Relaxed structures: Nb2O5

A uniaxial stress strained Nb2O5 along [010]. Positive strain is tensile. The atoms and the rest of the lattice relaxed, so that the only stress is the imposed one.

Nb2O5 (Pbam), -0.5% uniaxial strain along [010], relaxed in r2SCAN (doubtful: two programs disagree under PBEsol):
{"group": "Pbam", "cell": {"a": 5.527, "b": 12.303, "c": 3.547}, "sites": [["Nb", "4h", 0.1426, 0.8583, 0.5], ["O", "2b", 0, 0, 0.5], ["O", "4g", 0.2324, 0.3798, 0], ["O", "4h", 0.1253, 0.2239, 0.5]]}

Nb2O5 (Pbam), -0.5% uniaxial strain along [010], relaxed in PBEsol (doubtful: two programs disagree under PBEsol):
{"group": "Pbam", "cell": {"a": 5.676, "b": 12.034, "c": 3.548}, "sites": [["Nb", "4h", 0.1532, 0.8586, 0.5], ["O", "2b", 0, 0, 0.5], ["O", "4g", 0.2306, 0.3843, 0], ["O", "4h", 0.098, 0.2321, 0.5]]}

Nb2O5 (Pbam), +0.5% uniaxial strain along [010], relaxed in r2SCAN (doubtful: two programs disagree under PBEsol):
{"group": "Pbam", "cell": {"a": 5.45, "b": 12.427, "c": 3.546}, "sites": [["Nb", "4h", 0.1327, 0.8574, 0.5], ["O", "2b", 0, 0, 0.5], ["O", "4g", 0.2384, 0.3764, 0], ["O", "4h", 0.1453, 0.2197, 0.5]]}

Nb2O5 (Pbam), +0.5% uniaxial strain along [010], relaxed in PBEsol (doubtful: two programs disagree under PBEsol):
{"group": "Pbam", "cell": {"a": 5.629, "b": 12.155, "c": 3.546}, "sites": [["Nb", "4h", 0.1464, 0.8581, 0.5], ["O", "2b", 0, 0, 0.5], ["O", "4g", 0.2345, 0.3819, 0], ["O", "4h", 0.1116, 0.2289, 0.5]]}

Nb2O5 (Pbam), +1% uniaxial strain along [010], relaxed in r2SCAN:
{"group": "Pbam", "cell": {"a": 5.404, "b": 12.488, "c": 3.546}, "sites": [["Nb", "4h", 0.1272, 0.857, 0.5], ["O", "2b", 0, 0, 0.5], ["O", "4g", 0.2419, 0.3746, 0], ["O", "4h", 0.1565, 0.2175, 0.5]]}

Nb2O5 (Pbam), +1% uniaxial strain along [010], relaxed in PBEsol:
{"group": "Pbam", "cell": {"a": 5.608, "b": 12.215, "c": 3.547}, "sites": [["Nb", "4h", 0.1419, 0.8576, 0.5], ["O", "2b", 0, 0, 0.5], ["O", "4g", 0.2378, 0.3804, 0], ["O", "4h", 0.1195, 0.2273, 0.5]]}

Nb2O5 (Pbam), +1% uniaxial strain along [010], other dimensions held, relaxed in r2SCAN:
{"group": "Pbam", "cell": {"a": 5.49, "b": 12.488, "c": 3.546}, "sites": [["Nb", "4h", 0.1244, 0.8566, 0.5], ["O", "2b", 0, 0, 0.5], ["O", "4g", 0.2476, 0.3745, 0], ["O", "4h", 0.1529, 0.2193, 0.5]]}

Nb2O5 (Pbam), +1% uniaxial strain along [010], other dimensions held, relaxed in PBEsol:
{"group": "Pbam", "cell": {"a": 5.656, "b": 12.215, "c": 3.548}, "sites": [["Nb", "4h", 0.1379, 0.857, 0.5], ["O", "2b", 0, 0, 0.5], ["O", "4g", 0.2432, 0.3795, 0], ["O", "4h", 0.1218, 0.2277, 0.5]]}
